Relaxed structures: GdNiIn2

In GdNiIn2, every Gd atom was replaced by Er or Lu. Each began in the structure of GdNiIn2, and the atoms and the lattice relaxed within its symmetry.

GdNiIn2 (Cmcm), spin-polarized, relaxed in PBEsol (VASP):
{"group": "Cmcm", "cell": {"a": 4.308, "b": 10.296, "c": 7.327}, "sites": [["Gd", "4c", 0, 0.0674, 0.75], ["In", "8f", 0, 0.3557, 0.55], ["Ni", "4c", 0, 0.213, 0.25]]}
